Relaxed structures: SiC

A uniaxial stress strained SiC along [0001]. Positive strain is tensile. The atoms and the rest of the lattice relaxed, so that the only stress is the imposed one.

SiC (R3m), -2% uniaxial strain along [0001], relaxed in r2SCAN:
{"group": "R3m", "cell": {"a": 3.084, "c": 66.64}, "sites": [["C", "3a", 0, 0, 0.1199], ["C", "3a", 0, 0, 0.2681], ["C", "3a", 0, 0, 0.3792], ["C", "3a", 0, 0, 0.5273], ["C", "3a", 0, 0, 0.6755], ["C", "3a", 0, 0, 0.7496], ["C", "3a", 0, 0, 0.8237], ["C", "3a", 0, 0, 0.8978], ["C", "3a", 0, 0, 0.9719], ["Si", "3a", 0, 0, 0.1479], ["Si", "3a", 0, 0, 0.2961], ["Si", "3a", 0, 0, 0.4072], ["Si", "3a", 0, 0, 0.5554], ["Si", "3a", 0, 0, 0.7035], ["Si", "3a", 0, 0, 0.7776], ["Si", "3a", 0, 0, 0.8517], ["Si", "3a", 0, 0, 0.9258], ["Si", "3a", 0, 0, 0.9998]]}

SiC (R3m), -2% uniaxial strain along [0001], relaxed in PBEsol:
{"group": "R3m", "cell": {"a": 3.085, "c": 66.636}, "sites": [["C", "3a", 0, 0, 0.1199], ["C", "3a", 0, 0, 0.2681], ["C", "3a", 0, 0, 0.3791], ["C", "3a", 0, 0, 0.5273], ["C", "3a", 0, 0, 0.6755], ["C", "3a", 0, 0, 0.7496], ["C", "3a", 0, 0, 0.8237], ["C", "3a", 0, 0, 0.8978], ["C", "3a", 0, 0, 0.9719], ["Si", "3a", 0, 0, 0.1479], ["Si", "3a", 0, 0, 0.2961], ["Si", "3a", 0, 0, 0.4072], ["Si", "3a", 0, 0, 0.5554], ["Si", "3a", 0, 0, 0.7035], ["Si", "3a", 0, 0, 0.7776], ["Si", "3a", 0, 0, 0.8517], ["Si", "3a", 0, 0, 0.9258], ["Si", "3a", 0, 0, 0.9999]]}

SiC (R3m), -1% uniaxial strain along [0001], relaxed in r2SCAN:
{"group": "R3m", "cell": {"a": 3.081, "c": 67.32}, "sites": [["C", "3a", 0, 0, 0.0281], ["C", "3a", 0, 0, 0.1021], ["C", "3a", 0, 0, 0.1762], ["C", "3a", 0, 0, 0.2503], ["C", "3a", 0, 0, 0.3244], ["C", "3a", 0, 0, 0.4726], ["C", "3a", 0, 0, 0.6208], ["C", "3a", 0, 0, 0.7319], ["C", "3a", 0, 0, 0.88], ["Si", "3a", 0, 0, 0.0002], ["Si", "3a", 0, 0, 0.0743], ["Si", "3a", 0, 0, 0.1484], ["Si", "3a", 0, 0, 0.2225], ["Si", "3a", 0, 0, 0.2966], ["Si", "3a", 0, 0, 0.4447], ["Si", "3a", 0, 0, 0.5929], ["Si", "3a", 0, 0, 0.7039], ["Si", "3a", 0, 0, 0.8521]]}

SiC (R3m), +1% uniaxial strain along [0001], relaxed in r2SCAN:
{"group": "R3m", "cell": {"a": 3.076, "c": 68.68}, "sites": [["C", "3a", 0, 0, 0.028], ["C", "3a", 0, 0, 0.1021], ["C", "3a", 0, 0, 0.1762], ["C", "3a", 0, 0, 0.2502], ["C", "3a", 0, 0, 0.3243], ["C", "3a", 0, 0, 0.4725], ["C", "3a", 0, 0, 0.6207], ["C", "3a", 0, 0, 0.7318], ["C", "3a", 0, 0, 0.88], ["Si", "3a", 0, 0, 0.0003], ["Si", "3a", 0, 0, 0.0744], ["Si", "3a", 0, 0, 0.1485], ["Si", "3a", 0, 0, 0.2225], ["Si", "3a", 0, 0, 0.2966], ["Si", "3a", 0, 0, 0.4448], ["Si", "3a", 0, 0, 0.5929], ["Si", "3a", 0, 0, 0.704], ["Si", "3a", 0, 0, 0.8522]]}

SiC (R3m), +2% uniaxial strain along [0001], relaxed in r2SCAN:
{"group": "R3m", "cell": {"a": 3.074, "c": 69.36}, "sites": [["C", "3a", 0, 0, 0.1201], ["C", "3a", 0, 0, 0.2682], ["C", "3a", 0, 0, 0.3793], ["C", "3a", 0, 0, 0.5275], ["C", "3a", 0, 0, 0.6757], ["C", "3a", 0, 0, 0.7498], ["C", "3a", 0, 0, 0.8239], ["C", "3a", 0, 0, 0.8979], ["C", "3a", 0, 0, 0.972], ["Si", "3a", 0, 0, 0.1478], ["Si", "3a", 0, 0, 0.296], ["Si", "3a", 0, 0, 0.4071], ["Si", "3a", 0, 0, 0.5552], ["Si", "3a", 0, 0, 0.7033], ["Si", "3a", 0, 0, 0.7774], ["Si", "3a", 0, 0, 0.8515], ["Si", "3a", 0, 0, 0.9256], ["Si", "3a", 0, 0, 0.9997]]}

SiC (R3m), +2% uniaxial strain along [0001], relaxed in PBEsol:
{"group": "R3m", "cell": {"a": 3.073, "c": 69.356}, "sites": [["C", "3a", 0, 0, 0.028], ["C", "3a", 0, 0, 0.102], ["C", "3a", 0, 0, 0.1761], ["C", "3a", 0, 0, 0.2502], ["C", "3a", 0, 0, 0.3243], ["C", "3a", 0, 0, 0.4725], ["C", "3a", 0, 0, 0.6207], ["C", "3a", 0, 0, 0.7318], ["C", "3a", 0, 0, 0.8799], ["Si", "3a", 0, 0, 0.0003], ["Si", "3a", 0, 0, 0.0744], ["Si", "3a", 0, 0, 0.1485], ["Si", "3a", 0, 0, 0.2226], ["Si", "3a", 0, 0, 0.2967], ["Si", "3a", 0, 0, 0.4448], ["Si", "3a", 0, 0, 0.593], ["Si", "3a", 0, 0, 0.704], ["Si", "3a", 0, 0, 0.8522]]}

SiC (R3m), +2% uniaxial strain along [0001], other dimensions held, relaxed in r2SCAN:
{"group": "R3m", "cell": {"a": 3.078, "c": 69.36}, "sites": [["C", "3a", 0, 0, 0.1201], ["C", "3a", 0, 0, 0.2682], ["C", "3a", 0, 0, 0.3793], ["C", "3a", 0, 0, 0.5275], ["C", "3a", 0, 0, 0.6757], ["C", "3a", 0, 0, 0.7498], ["C", "3a", 0, 0, 0.8239], ["C", "3a", 0, 0, 0.8979], ["C", "3a", 0, 0, 0.972], ["Si", "3a", 0, 0, 0.1478], ["Si", "3a", 0, 0, 0.296], ["Si", "3a", 0, 0, 0.4071], ["Si", "3a", 0, 0, 0.5552], ["Si", "3a", 0, 0, 0.7033], ["Si", "3a", 0, 0, 0.7774], ["Si", "3a", 0, 0, 0.8515], ["Si", "3a", 0, 0, 0.9256], ["Si", "3a", 0, 0, 0.9997]]}

SiC (R3m), +2% uniaxial strain along [0001], other dimensions held, relaxed in PBEsol:
{"group": "R3m", "cell": {"a": 3.078, "c": 69.356}, "sites": [["C", "3a", 0, 0, 0.1201], ["C", "3a", 0, 0, 0.2682], ["C", "3a", 0, 0, 0.3793], ["C", "3a", 0, 0, 0.5275], ["C", "3a", 0, 0, 0.6757], ["C", "3a", 0, 0, 0.7498], ["C", "3a", 0, 0, 0.8239], ["C", "3a", 0, 0, 0.898], ["C", "3a", 0, 0, 0.972], ["Si", "3a", 0, 0, 0.1478], ["Si", "3a", 0, 0, 0.296], ["Si", "3a", 0, 0, 0.4071], ["Si", "3a", 0, 0, 0.5552], ["Si", "3a", 0, 0, 0.7033], ["Si", "3a", 0, 0, 0.7774], ["Si", "3a", 0, 0, 0.8515], ["Si", "3a", 0, 0, 0.9256], ["Si", "3a", 0, 0, 0.9997]]}
